Relaxed structures from a DFT study of interstitial W in GeSe (Pnma)

They can include metastable forms and reference structures, such as a clean host or a free molecule. Learned potentials proposed many of the starting structures, and made any amorphous part.

A periodic cell (Ge24Se24W, charge +2), relaxed in r2SCAN+rVV10 with forces of up to 0.14 eV/Å left:
49
Lattice="0 -3.7969 -9.0978 0 -11.3908 0 -10.9665 0 -4.5489" pbc="T T T"
Ge -9.643 -10.324 -13.028
Ge -9.95 -14.127 -12.791
Ge -10.091 -6.574 -12.762
Se -9.438 -4.658 -11.199
Se -9.462 -12.057 -11.14
Se -9.587 -8.668 -11.069
Ge -6.86 -4.594 -10.853
Ge -6.878 -12.153 -10.713
Ge -6.928 -8.412 -10.717
Se -3.728 -12.623 -9.375
Se -3.736 -8.627 -9.241
Se -3.504 -4.882 -9.186
Se -7.066 -6.488 -9.089
Se -7.122 -2.708 -9.104
Se -6.946 -10.287 -8.966
Ge -9.53 -6.531 -8.564
Ge -9.587 -2.756 -8.551
Ge -9.25 -10.289 -8.187
Ge -4.083 -10.631 -7.678
Ge -4.17 -6.717 -7.604
Ge -4.146 -3.028 -7.619
Se -1.591 -10.836 -7.395
Se -9.295 -4.636 -6.866
Se -9.266 -12.286 -6.715
Se -9.2 -8.346 -6.717
Se -1.703 -6.688 -6.678
Se -1.657 -3.032 -6.734
Ge -6.772 -8.422 -5.993
Ge -6.864 -4.522 -6.045
Ge -6.901 -12.266 -5.806
Ge -1.669 -12.397 -5.431
W -0.174 -10.395 -5.189
Ge -1.641 -8.483 -5.057
Ge -1.393 -4.814 -4.889
Se -3.956 -12.487 -4.635
Se -3.881 -4.857 -4.455
Se -3.988 -8.644 -4.437
Se -7.152 -6.463 -4.414
Se -7.407 -10.26 -4.291
Se -7.474 -2.8 -4.274
Ge -3.979 -10.639 -2.85
Se -1.384 -10.58 -2.817
Ge -4.124 -2.925 -2.81
Ge -4.157 -6.708 -2.717
Se -1.578 -6.747 -2.379
Se -1.57 -2.928 -2.402
Ge -0.886 -1.011 -0.877
Ge -1.178 -8.702 -0.809
Ge -1.222 -4.797 -0.69

A periodic cell (Ge24Se24W), relaxed in r2SCAN+rVV10 with forces of up to 0.26 eV/Å left:
49
Lattice="0 -3.7969 -9.0978 0 -11.3908 0 -10.9665 0 -4.5489" pbc="T T T"
Ge -9.765 -14.242 -13.142
Ge -9.877 -10.544 -13.146
Se -9.385 -8.537 -11.582
Se -9.464 -4.766 -11.451
Se -9.439 -12.337 -11.419
Ge -6.951 -4.66 -11.106
Ge -7.003 -12.278 -10.931
Ge -6.713 -8.423 -10.849
Ge -1.519 -12.342 -9.644
Ge -1.507 -8.624 -9.623
Ge -1.445 -4.765 -9.566
Se -7.096 -10.424 -9.277
Se -7.142 -2.784 -9.336
Se -7.178 -6.52 -9.211
Se -3.939 -12.421 -8.998
Se -3.92 -8.554 -8.881
Se -3.909 -4.846 -8.942
Ge -9.617 -2.836 -8.565
Ge -9.56 -10.414 -8.504
Ge -9.513 -6.753 -8.476
Ge -4.138 -10.537 -7.281
Ge -4.17 -2.944 -7.287
Ge -4.013 -6.715 -7.141
Se -9.259 -12.31 -6.88
Se -9.267 -4.739 -6.893
Se -1.617 -10.496 -6.796
Se -9.03 -8.628 -6.814
Se -1.442 -6.614 -6.801
Se -1.668 -2.857 -6.76
Ge -6.466 -7.951 -6.32
Ge -6.775 -4.696 -6.285
Ge -6.782 -12.213 -6.174
Ge -0.422 -8.5 -5.421
Ge -1.35 -12.347 -5.077
Ge -1.246 -4.752 -5.08
Se -3.847 -12.441 -4.554
Se -3.762 -4.803 -4.602
Se -7.215 -2.795 -4.609
Se -3.377 -8.746 -4.47
Se -7.251 -6.49 -4.423
Se -7.224 -10.533 -4.292
Ge -9.757 -2.776 -4.142
W -5.596 -8.535 -3.982
Ge -4.147 -2.971 -2.928
Ge -4.553 -6.399 -2.765
Ge -4.304 -10.748 -2.703
Se -1.787 -10.513 -2.181
Se -2.021 -6.671 -2.19
Se -1.724 -2.89 -2.158

A periodic cell (Ge24Se24W, charge -2), relaxed in r2SCAN+rVV10 with forces of up to 0.14 eV/Å left:
49
Lattice="0 -3.7969 -9.0978 0 -11.3908 0 -10.9665 0 -4.5489" pbc="T T T"
Se -9.487 -8.449 -11.672
Se -9.396 -12.272 -11.58
Se -9.358 -4.545 -11.553
Ge -6.985 -12.08 -10.894
Ge -6.959 -4.721 -10.851
Ge -7.082 -8.335 -10.819
Ge -1.394 -12.461 -9.549
Ge -1.517 -4.946 -9.377
Se -3.965 -12.421 -9.249
Se -7.642 -10.289 -9.205
Se -4.002 -8.732 -9.191
Se -7.642 -6.518 -9.224
Se -4.074 -5.02 -9.171
Se -7.133 -2.652 -9.234
Ge -1.456 -8.647 -8.753
Ge -10.534 -6.376 -8.461
Ge -9.991 -10.411 -8.226
Ge -9.292 -2.577 -8.149
Ge -4.173 -10.614 -7.482
Ge -4.177 -2.999 -7.532
Ge -4.288 -6.903 -7.425
Se -1.731 -2.945 -7.278
Se -1.673 -10.764 -7.088
Se -1.777 -6.906 -6.934
Se -9.444 -8.431 -6.846
Se -9.082 -4.463 -6.656
Se -8.882 -12.131 -6.63
Ge -6.909 -8.395 -6.437
Ge -6.633 -4.517 -6.106
Ge -6.292 -12.149 -6.008
Ge -1.095 -4.247 -5.224
Ge -0.506 -8.428 -5.109
Se -7.133 -6.567 -4.634
Se -3.517 -4.793 -4.644
Se -3.637 -12.261 -4.462
W -1.311 -10.709 -4.537
Se -6.927 -10.177 -4.539
Se -3.389 -8.929 -4.534
Ge -0.64 -1.846 -4.423
Se -6.927 -2.707 -4.299
Ge -9.513 -2.629 -4.315
Ge -9.492 -10.318 -4.212
Ge -9.656 -6.611 -4.206
Ge -3.795 -6.832 -3.042
Ge -3.907 -2.917 -2.886
Ge -4.399 -10.511 -2.755
Se -1.533 -6.713 -2.155
Se -1.504 -2.924 -2.187
Se -1.919 -10.629 -2.066

A periodic cell (Ge24Se24W, charge -4), relaxed in r2SCAN+rVV10 with forces of up to 0.17 eV/Å left:
49
Lattice="0 -3.7969 -9.0978 0 -11.3908 0 -10.9665 0 -4.5489" pbc="T T T"
Se -9.989 -4.556 -12.298
Se -9.81 -12.253 -12.149
Se -10.086 -8.528 -11.984
Ge -7.75 -4.71 -11.272
Ge -7.489 -12.188 -11.192
Ge -7.743 -8.521 -11.015
Ge -10.912 -12.157 -9.736
Se -7.574 -2.771 -9.579
Se -8.21 -6.515 -9.502
Se -8.012 -10.431 -9.404
Se -4.436 -8.571 -9.385
Se -4.487 -4.843 -9.36
Se -4.403 -12.358 -9.318
Ge -1.814 -4.891 -9.022
Ge -1.658 -8.633 -8.918
Ge -1.79 -12.412 -8.772
Ge -10.573 -6.261 -8.629
Ge -9.728 -2.629 -8.421
Ge -10.307 -10.201 -7.876
Ge -4.827 -10.448 -7.604
Ge -4.846 -6.679 -7.632
Ge -4.75 -2.968 -7.565
Se -2.419 -10.528 -6.947
Se -2.419 -6.792 -6.916
Se -8.431 -12.446 -6.765
Se -8.207 -8.366 -6.811
Se -2.338 -2.916 -6.817
Se -8.215 -4.662 -6.739
Ge -5.951 -8.517 -5.787
Ge -5.956 -4.71 -5.807
Ge -5.8 -12.327 -5.664
Ge -1.332 -4.933 -5.609
Ge -0.398 -8.434 -5.283
Ge -9.297 -10.353 -5.24
Ge -8.931 -6.649 -5.06
Ge -9.105 -2.805 -4.978
W -1.558 -10.509 -4.5
Se -3.478 -12.332 -4.219
Se -6.714 -10.427 -4.202
Se -3.446 -8.66 -4.09
Se -6.449 -6.583 -4.097
Se -3.279 -4.92 -4.063
Se -6.545 -2.832 -4.095
Ge -4.143 -10.52 -2.51
Ge -3.58 -2.947 -2.457
Ge -3.467 -6.816 -2.311
Se -1.662 -10.557 -1.829
Se -1.074 -6.856 -1.56
Se -1.198 -2.92 -1.642

A periodic cell (Ge24Se24W, charge +4), relaxed in HSE06:
49
Lattice="0 -3.7969 -9.0978 0 -11.3908 0 -10.9665 0 -4.5489" pbc="T T T"
Ge -10.185 -10.51 -12.87
Ge -10.391 -14.267 -12.735
Se -9.401 -8.472 -11.477
Se -9.411 -4.77 -11.379
Se -9.58 -12.305 -11.181
Ge -6.898 -4.587 -11.042
Ge -6.814 -8.445 -10.933
Ge -7.169 -12.244 -10.77
Ge -1.401 -12.405 -9.676
Se -7.047 -6.512 -9.337
Se -7.073 -10.369 -9.222
Se -7.068 -2.761 -9.224
Se -3.744 -8.646 -9.103
Se -3.79 -12.438 -9.039
Se -3.736 -4.844 -9.043
Ge -9.464 -6.644 -8.576
Ge -9.493 -10.407 -8.46
Ge -9.537 -2.804 -8.49
Ge -4.063 -10.522 -7.401
Ge -3.986 -6.766 -7.382
Ge -4.093 -2.958 -7.405
Se -9.103 -8.481 -6.856
Se -9.191 -4.765 -6.89
Se -9.121 -12.289 -6.808
Se -1.481 -6.603 -6.829
Se -1.555 -10.473 -6.737
Se -1.617 -2.883 -6.619
Ge -6.707 -7.778 -6.357
Ge -6.733 -4.748 -6.289
Ge -6.662 -12.401 -6.145
Ge -0.519 -8.425 -5.354
Ge -1.244 -4.848 -4.982
Ge -1.263 -12.297 -4.947
Se -3.626 -8.652 -4.594
Se -3.79 -12.45 -4.546
Se -3.779 -4.824 -4.503
Se -7.177 -2.875 -4.534
Se -7.249 -10.467 -4.391
Se -7.278 -6.559 -4.264
Ge -9.724 -2.741 -4.106
W -5.913 -8.624 -3.918
Ge -4.119 -6.649 -2.86
Ge -4.188 -10.698 -2.809
Ge -4.088 -2.931 -2.812
Se -1.736 -10.487 -2.264
Se -1.726 -6.747 -2.267
Se -1.588 -2.907 -2.244
Ge -1.32 -4.813 -0.607
Ge -1.316 -0.993 -0.589

A periodic cell (Ge24Se24W, charge +3, net moment 1 μB), relaxed in HSE06:
49
Lattice="0 -3.7969 -9.0978 0 -11.3908 0 -10.9665 0 -4.5489" pbc="T T T"
Ge -10.179 -10.516 -12.866
Ge -10.267 -14.292 -12.76
Se -9.386 -8.496 -11.463
Se -9.403 -4.802 -11.355
Se -9.572 -12.318 -11.181
Ge -6.88 -4.544 -11.133
Ge -6.796 -8.449 -10.887
Ge -7.159 -12.239 -10.782
Ge -1.433 -12.419 -9.661
Ge -1.34 -4.811 -9.635
Se -7.046 -6.531 -9.319
Se -7.075 -2.764 -9.26
Se -7.092 -10.383 -9.202
Se -3.817 -12.453 -9.026
Se -3.757 -8.639 -9.046
Se -3.756 -4.878 -8.991
Ge -9.426 -6.68 -8.562
Ge -9.511 -10.4 -8.462
Ge -9.542 -2.813 -8.532
Ge -4.05 -10.545 -7.37
Ge -4.09 -2.977 -7.368
Ge -3.961 -6.792 -7.294
Se -9.194 -4.767 -6.916
Se -9.189 -12.298 -6.837
Se -9.086 -8.511 -6.821
Se -1.438 -6.597 -6.828
Se -1.536 -10.467 -6.74
Se -1.583 -2.872 -6.66
Ge -6.701 -7.819 -6.34
Ge -6.746 -4.735 -6.255
Ge -6.744 -12.237 -6.125
Ge -0.476 -8.399 -5.33
Ge -1.253 -12.304 -4.973
Ge -1.211 -4.814 -5.012
Se -3.78 -12.452 -4.559
Se -3.583 -8.703 -4.644
Se -3.752 -4.807 -4.556
Se -7.188 -2.816 -4.558
Se -7.296 -10.484 -4.294
Se -7.324 -6.491 -4.312
Ge -9.705 -2.763 -4.095
W -5.904 -8.538 -3.932
Ge -4.121 -6.686 -2.999
Ge -4.18 -10.646 -2.883
Ge -4.108 -2.933 -2.837
Se -1.785 -6.752 -2.261
Se -1.76 -10.521 -2.224
Se -1.622 -2.907 -2.221
Ge -1.351 -4.822 -0.599

A periodic cell (Ge24Se24W, charge +2, net moment 2 μB), relaxed in HSE06:
49
Lattice="0 -3.7969 -9.0978 0 -11.3908 0 -10.9665 0 -4.5489" pbc="T T T"
Ge -9.833 -14.258 -13.03
Ge -9.922 -10.524 -13.014
Se -9.384 -8.524 -11.479
Se -9.421 -4.781 -11.423
Se -9.567 -12.357 -11.294
Ge -6.926 -4.617 -11.084
Ge -6.812 -8.449 -10.813
Ge -7.192 -12.263 -10.727
Ge -1.46 -12.415 -9.559
Ge -1.408 -8.575 -9.61
Ge -1.402 -4.782 -9.588
Se -7.143 -6.536 -9.253
Se -7.152 -10.407 -9.151
Se -7.163 -2.801 -9.217
Se -3.871 -12.426 -8.974
Se -3.824 -8.613 -9
Se -3.82 -4.825 -9.012
Ge -9.506 -6.723 -8.498
Ge -9.612 -2.842 -8.485
Ge -9.552 -10.378 -8.386
Ge -4.057 -10.524 -7.307
Ge -3.969 -6.735 -7.293
Ge -4.164 -2.957 -7.325
Se -1.443 -6.59 -6.88
Se -9.227 -4.785 -6.871
Se -9.235 -12.316 -6.796
Se -1.529 -10.54 -6.849
Se -9.023 -8.52 -6.761
Se -1.681 -2.877 -6.701
Ge -6.757 -4.786 -6.298
Ge -6.575 -7.804 -6.246
Ge -6.766 -12.267 -6.116
Ge -0.561 -8.498 -5.425
Ge -1.292 -12.349 -5.059
Ge -1.232 -4.772 -5.076
Se -3.482 -8.593 -4.851
Se -7.166 -2.861 -4.564
Se -3.815 -12.412 -4.53
Se -3.749 -4.813 -4.513
Se -7.291 -10.507 -4.309
Se -7.286 -6.494 -4.233
Ge -9.673 -2.796 -4.116
W -5.832 -8.549 -3.795
Ge -4.047 -10.417 -3.109
Ge -3.984 -6.803 -3.094
Ge -4.134 -2.919 -2.787
Se -1.789 -10.474 -2.214
Se -1.751 -6.734 -2.17
Se -1.672 -2.889 -2.178

A periodic cell (Ge24Se24W, charge +1, net moment 1 μB), relaxed in HSE06:
49
Lattice="0 -3.7969 -9.0978 0 -11.3908 0 -10.9665 0 -4.5489" pbc="T T T"
Ge -9.882 -10.531 -13.064
Ge -9.828 -14.27 -13.036
Se -9.365 -8.555 -11.489
Se -9.412 -4.803 -11.419
Se -9.546 -12.348 -11.319
Ge -6.91 -4.605 -11.126
Ge -6.81 -8.468 -10.786
Ge -7.168 -12.28 -10.741
Ge -1.501 -12.378 -9.569
Ge -1.451 -8.563 -9.613
Ge -1.46 -4.747 -9.577
Se -7.147 -6.563 -9.24
Se -7.172 -2.822 -9.223
Se -7.172 -10.425 -9.145
Se -3.912 -12.417 -8.968
Se -3.853 -4.817 -8.979
Se -3.852 -8.587 -8.946
Ge -9.481 -6.771 -8.459
Ge -9.607 -2.874 -8.489
Ge -9.563 -10.388 -8.37
Ge -4.061 -10.525 -7.282
Ge -4.163 -2.946 -7.305
Ge -3.951 -6.752 -7.196
Se -1.518 -10.541 -6.883
Se -1.407 -6.571 -6.897
Se -9.214 -4.802 -6.863
Se -9.275 -12.34 -6.795
Se -8.981 -8.574 -6.725
Se -1.662 -2.861 -6.712
Ge -6.742 -4.827 -6.251
Ge -6.477 -7.882 -6.173
Ge -6.806 -12.236 -6.105
Ge -0.577 -8.502 -5.432
Ge -1.28 -12.329 -5.072
Ge -1.218 -4.754 -5.085
Se -3.457 -8.567 -4.965
Se -7.146 -2.849 -4.565
Se -3.807 -12.38 -4.532
Se -3.745 -4.776 -4.539
Se -7.287 -6.503 -4.261
Se -7.287 -10.549 -4.237
Ge -9.646 -2.814 -4.115
W -5.81 -8.539 -3.761
Ge -4.033 -10.329 -3.162
Ge -4.027 -6.824 -3.203
Ge -4.158 -2.893 -2.802
Se -1.806 -10.439 -2.24
Se -1.811 -6.708 -2.177
Se -1.704 -2.856 -2.168

A periodic cell (Ge24Se24W, net moment 2 μB), relaxed in HSE06:
49
Lattice="0 -3.7969 -9.0978 0 -11.3908 0 -10.9665 0 -4.5489" pbc="T T T"
Ge -9.713 -6.587 -13.116
Ge -10.48 -10.346 -12.991
Ge -10.456 -14.22 -12.927
Se -9.391 -8.5 -11.493
Se -9.433 -4.677 -11.458
Ge -6.768 -12.278 -10.852
Ge -6.901 -8.449 -10.95
Ge -6.905 -4.695 -10.924
Se -9.492 -12.264 -10.68
Se -6.973 -10.333 -9.215
Se -7.172 -6.586 -9.207
Se -7.051 -2.829 -9.188
Se -3.502 -8.628 -9.069
Se -3.642 -4.815 -9.075
Se -3.772 -12.401 -9.018
Ge -9.423 -10.348 -8.641
Ge -9.531 -2.919 -8.637
Ge -9.576 -6.705 -8.316
Ge -3.92 -10.448 -7.39
Ge -3.973 -6.751 -7.428
Ge -4.016 -2.973 -7.389
Se -9.289 -12.304 -7.006
Se -9.272 -4.758 -6.754
Se -1.459 -10.575 -6.674
Se -1.55 -6.687 -6.739
Se -1.545 -2.844 -6.614
Se -9.066 -8.506 -6.507
Ge -6.875 -12.278 -6.273
Ge -6.471 -8.493 -6.176
Ge -6.808 -4.674 -6.212
Ge -1.174 -8.558 -5.052
Ge -1.277 -4.846 -4.966
Se -3.93 -12.387 -4.665
Ge -1.407 -12.431 -4.718
Se -3.717 -8.628 -4.643
Se -3.805 -4.802 -4.64
Se -7.23 -2.75 -4.575
Se -7.014 -10.336 -4.503
Se -6.888 -6.629 -4.486
W -8.643 -8.408 -3.809
Ge -4.27 -10.489 -2.971
Ge -4.199 -6.732 -3.008
Ge -4.151 -2.898 -2.956
Se -1.651 -2.814 -2.571
Se -1.655 -6.693 -2.354
Se -1.743 -10.449 -2.325
Ge -1.401 -8.546 -0.682
Ge -1.044 -4.779 -0.723
Ge -1.212 -0.976 -0.737

A periodic cell (Ge24Se24W, charge -1, net moment 3 μB), relaxed in HSE06:
49
Lattice="0 -3.7969 -9.0978 0 -11.3908 0 -10.9665 0 -4.5489" pbc="T T T"
Ge -9.715 -6.605 -13.105
Ge -10.497 -10.391 -12.986
Ge -10.466 -14.172 -12.923
Se -9.392 -8.509 -11.491
Se -9.438 -4.682 -11.464
Ge -6.671 -12.302 -11.001
Ge -6.893 -8.459 -10.941
Ge -6.916 -4.721 -10.935
Se -9.661 -12.235 -10.59
Se -6.923 -10.389 -9.281
Se -7.004 -2.801 -9.278
Se -7.165 -6.599 -9.19
Se -3.478 -8.608 -9.086
Se -3.573 -4.797 -9.052
Se -3.723 -12.397 -9.023
Ge -9.477 -2.834 -8.769
Ge -9.361 -10.394 -8.721
Ge -9.553 -6.756 -8.258
Ge -3.942 -10.43 -7.424
Ge -3.958 -6.74 -7.436
Ge -3.987 -2.958 -7.371
Se -9.283 -12.304 -7.026
Se -9.276 -4.773 -6.756
Se -1.511 -10.539 -6.676
Se -1.552 -6.681 -6.693
Se -1.541 -2.845 -6.59
Se -9.039 -8.542 -6.45
Ge -6.887 -12.28 -6.258
Ge -6.847 -4.698 -6.194
Ge -6.466 -8.494 -6.135
Ge -1.202 -8.553 -5.012
Ge -1.319 -4.834 -4.893
Se -3.986 -12.387 -4.673
Ge -1.431 -12.403 -4.746
Se -3.854 -4.792 -4.661
Se -3.759 -8.626 -4.618
Se -7.236 -2.764 -4.57
Se -7.009 -10.349 -4.459
Se -6.882 -6.627 -4.44
W -8.644 -8.423 -3.71
Ge -4.337 -10.488 -2.966
Ge -4.27 -6.728 -2.998
Ge -4.155 -2.892 -2.961
Se -1.655 -2.81 -2.592
Se -1.662 -6.693 -2.359
Se -1.746 -10.439 -2.328
Ge -1.004 -4.78 -0.751
Ge -1.132 -0.94 -0.758
Ge -1.363 -8.557 -0.708

A periodic cell (Ge24Se24W, charge -2), relaxed in HSE06:
49
Lattice="0 -3.7969 -9.0978 0 -11.3908 0 -10.9665 0 -4.5489" pbc="T T T"
Ge -10.058 -14.032 -12.931
Ge -9.767 -6.667 -12.911
Se -9.345 -8.486 -11.304
Se -9.448 -4.649 -11.323
Se -9.628 -12.256 -11.055
Ge -6.431 -12.322 -10.878
Ge -6.903 -8.377 -10.857
Ge -6.941 -4.727 -10.923
Se -6.979 -10.442 -9.28
Se -6.996 -2.793 -9.22
Se -7.114 -6.512 -9.091
Se -3.689 -8.561 -8.985
Se -3.7 -4.737 -9.028
Se -3.589 -12.355 -8.863
Ge -9.447 -10.573 -8.911
Ge -9.503 -2.725 -8.897
Ge -9.617 -6.585 -8.714
Ge -4.114 -6.643 -7.364
Ge -4.063 -10.421 -7.265
Ge -4.069 -2.931 -7.262
Se -9.283 -12.308 -7.048
Se -9.442 -4.685 -7.019
Se -9.145 -8.352 -6.95
Se -1.641 -10.408 -6.661
Se -1.638 -6.636 -6.654
Se -1.64 -2.925 -6.648
Ge -6.889 -12.485 -6.367
Ge -7.053 -4.812 -6.35
Ge -6.671 -8.104 -6.065
Ge -1.326 -12.366 -5.024
Ge -1.32 -8.52 -4.982
Ge -1.356 -4.79 -4.902
Ge -9.826 -7.269 -4.739
Se -7.351 -2.873 -4.661
Se -3.757 -12.418 -4.515
Se -3.871 -8.538 -4.543
Se -3.865 -4.767 -4.521
Se -6.782 -10.823 -4.371
Se -7.098 -6.392 -4.249
W -7.867 -8.821 -3.8
Ge -4.398 -10.416 -2.921
Ge -4.244 -6.686 -2.848
Ge -4.146 -2.882 -2.82
Se -1.721 -6.655 -2.256
Se -1.731 -10.413 -2.222
Se -1.674 -2.859 -2.221
Ge -1.252 -8.566 -0.649
Ge -1.199 -4.768 -0.575
Ge -1.251 -0.896 -0.565

A periodic cell (Ge24Se24W, charge -3, net moment 1 μB), relaxed in HSE06:
49
Lattice="0 -3.7969 -9.0978 0 -11.3908 0 -10.9665 0 -4.5489" pbc="T T T"
Ge -9.978 -14.22 -12.856
Ge -9.706 -10.446 -12.914
Se -9.446 -8.435 -11.426
Se -9.509 -4.763 -11.308
Se -9.553 -12.286 -11.157
Ge -6.968 -4.609 -11.085
Ge -5.997 -8.677 -10.893
Ge -7.152 -12.369 -10.732
Ge -1.479 -12.337 -9.651
Ge -1.455 -8.594 -9.68
Se -6.964 -10.464 -9.238
Se -3.747 -4.819 -9.184
Se -7.209 -2.846 -9.162
Se -3.925 -12.589 -9.143
Se -7.142 -6.424 -9.145
Se -3.917 -8.484 -9.03
Ge -9.422 -10.318 -8.519
Ge -9.504 -6.638 -8.467
Ge -9.662 -2.934 -8.418
Ge -4.165 -3.108 -7.414
Ge -4.821 -10.095 -7.161
Ge -3.965 -6.764 -7.2
Se -1.549 -10.61 -6.992
Se -9.321 -12.228 -6.889
Se -1.481 -6.631 -6.939
Se -8.945 -8.521 -6.795
Ge -6.487 -5.623 -6.799
Se -9.229 -4.77 -6.769
Se -1.676 -2.917 -6.75
Ge -6.431 -8.221 -6.344
Ge -6.876 -12.211 -5.978
Ge -0.682 -8.681 -5.569
Se -3.756 -8.698 -5.297
Ge -1.495 -12.288 -5.11
Ge -1.293 -4.831 -5.095
Se -3.784 -4.864 -4.625
Se -3.924 -12.383 -4.549
Se -7.174 -2.749 -4.476
Se -7.426 -10.462 -4.178
Ge -9.629 -2.795 -4.092
Se -7.128 -6.428 -3.967
W -5.76 -8.586 -3.794
Ge -4.064 -2.883 -3.002
Ge -4.41 -6.606 -2.841
Se -1.799 -10.352 -2.437
Ge -4.21 -9.877 -2.268
Se -1.608 -2.906 -2.28
Se -1.958 -6.688 -2.218
Ge -1.371 -0.852 -0.723

A periodic cell (Ge24Se24W, charge -4), relaxed in HSE06:
49
Lattice="0 -3.7969 -9.0978 0 -11.3908 0 -10.9665 0 -4.5489" pbc="T T T"
Ge -9.896 -14.228 -12.884
Ge -9.73 -10.43 -12.91
Se -9.432 -8.422 -11.417
Se -9.482 -4.756 -11.293
Se -9.526 -12.294 -11.191
Ge -6.092 -8.689 -10.956
Ge -6.946 -4.594 -11.025
Ge -7.119 -12.361 -10.746
Ge -1.482 -8.594 -9.668
Ge -1.511 -12.352 -9.647
Se -7.005 -10.442 -9.255
Se -3.958 -12.616 -9.159
Se -7.159 -6.424 -9.112
Se -3.746 -4.836 -9.146
Se -7.243 -2.821 -9.137
Se -3.927 -8.463 -9.018
Ge -9.452 -10.299 -8.504
Ge -9.515 -6.616 -8.445
Ge -9.728 -2.923 -8.419
Ge -4.177 -3.11 -7.391
Ge -3.942 -6.774 -7.16
Ge -4.768 -10.114 -7.148
Se -1.51 -10.599 -7.019
Se -9.335 -12.22 -6.893
Se -1.442 -6.613 -6.941
Se -8.931 -8.515 -6.787
Ge -6.418 -5.68 -6.751
Se -9.308 -4.73 -6.766
Se -1.669 -2.905 -6.792
Ge -6.381 -8.274 -6.308
Ge -6.889 -12.202 -6.003
Ge -0.677 -8.663 -5.571
Se -3.746 -8.701 -5.307
Ge -1.464 -12.302 -5.144
Ge -1.27 -4.792 -5.115
Se -3.888 -12.382 -4.587
Se -3.746 -4.875 -4.618
Se -7.171 -2.754 -4.497
Se -7.38 -10.487 -4.185
Ge -9.611 -2.777 -4.087
Se -7.124 -6.405 -4.008
W -5.767 -8.591 -3.769
Ge -4.071 -2.884 -3.036
Ge -4.485 -6.648 -2.823
Se -1.785 -10.35 -2.444
Ge -4.24 -9.957 -2.289
Se -1.633 -2.894 -2.274
Se -2 -6.686 -2.193
Ge -1.379 -0.84 -0.724

A periodic cell (Ge24Se24W, charge +4, net moment 2 μB), relaxed in HSE06:
49
Lattice="0 -3.7969 -9.0978 0 -11.3908 0 -10.9665 0 -4.5489" pbc="T T T"
Ge -10.194 -10.53 -12.895
Ge -10.206 -14.28 -12.752
Se -9.367 -8.507 -11.506
Se -9.368 -4.81 -11.336
Se -9.535 -12.313 -11.191
Ge -6.85 -4.585 -11.024
Ge -6.798 -8.466 -10.886
Ge -7.129 -12.268 -10.716
Ge -1.453 -12.405 -9.642
Ge -1.368 -4.812 -9.609
Se -7.039 -6.573 -9.259
Se -7.1 -10.378 -9.185
Se -7.096 -2.769 -9.196
Se -3.752 -8.637 -9.073
Se -3.835 -12.424 -9.015
Se -3.807 -4.852 -9.028
Ge -9.442 -6.619 -8.566
Ge -9.536 -10.42 -8.49
Ge -9.579 -2.813 -8.488
Ge -4.048 -10.51 -7.372
Ge -4.036 -6.783 -7.36
Ge -4.099 -2.957 -7.372
Se -1.511 -6.596 -6.857
Se -9.167 -4.744 -6.877
Se -9.206 -12.275 -6.822
Se -9.128 -8.512 -6.848
Se -1.518 -10.479 -6.745
Se -1.601 -2.864 -6.663
Ge -6.718 -8.196 -6.393
Ge -6.692 -4.623 -6.205
Ge -6.75 -12.214 -6.135
Ge -0.496 -8.422 -5.388
Ge -1.266 -12.32 -4.958
Ge -1.233 -4.815 -5.04
Se -3.541 -8.677 -4.676
Se -3.8 -12.431 -4.529
Se -7.287 -6.595 -4.484
Se -3.769 -4.79 -4.542
Se -7.176 -2.778 -4.535
Se -7.322 -10.435 -4.329
Ge -9.701 -2.758 -4.096
W -5.838 -8.547 -3.853
Ge -4.073 -6.674 -3.01
Ge -4.126 -10.574 -2.943
Ge -4.111 -2.923 -2.8
Se -1.767 -10.505 -2.211
Se -1.761 -6.737 -2.248
Se -1.625 -2.891 -2.217
Ge -1.334 -4.795 -0.596

A periodic cell (Ge24Se24W, charge +2), relaxed in HSE06:
49
Lattice="0 -3.7969 -9.0978 0 -11.3908 0 -10.9665 0 -4.5489" pbc="T T T"
Ge -10.059 -10.508 -12.922
Ge -10.092 -14.282 -12.834
Se -9.37 -8.51 -11.45
Se -9.371 -4.802 -11.362
Se -9.526 -12.313 -11.216
Ge -6.849 -4.511 -11.181
Ge -7.109 -12.232 -10.776
Ge -6.785 -8.462 -10.826
Ge -1.426 -8.628 -9.669
Ge -1.495 -12.407 -9.641
Ge -1.402 -4.81 -9.581
Se -7.083 -6.545 -9.304
Se -7.087 -2.779 -9.262
Se -7.109 -10.399 -9.16
Se -3.872 -12.456 -8.991
Se -3.812 -8.625 -8.965
Se -3.804 -4.897 -8.917
Ge -9.557 -2.833 -8.555
Ge -9.429 -6.727 -8.532
Ge -9.523 -10.398 -8.436
Ge -4.058 -10.565 -7.308
Ge -4.096 -2.981 -7.306
Ge -3.924 -6.813 -7.185
Se -9.221 -4.777 -6.927
Se -9.243 -12.324 -6.843
Se -1.522 -10.476 -6.778
Se -9.026 -8.536 -6.791
Se -1.386 -6.591 -6.839
Se -1.553 -2.851 -6.716
Ge -6.624 -7.788 -6.268
Ge -6.773 -4.75 -6.271
Ge -6.8 -12.209 -6.138
Ge -0.476 -8.416 -5.333
Ge -1.173 -4.768 -5.057
Ge -1.232 -12.3 -5.023
Se -3.556 -8.72 -4.733
Se -3.767 -12.451 -4.573
Se -3.723 -4.785 -4.615
Se -7.179 -2.808 -4.575
Se -7.29 -10.512 -4.272
Se -7.342 -6.452 -4.301
Ge -9.675 -2.775 -4.092
W -5.906 -8.498 -3.898
Ge -4.161 -6.728 -3.175
Ge -4.163 -10.578 -2.986
Ge -4.139 -2.931 -2.861
Se -1.811 -10.532 -2.193
Se -1.895 -6.74 -2.243
Se -1.681 -2.901 -2.182
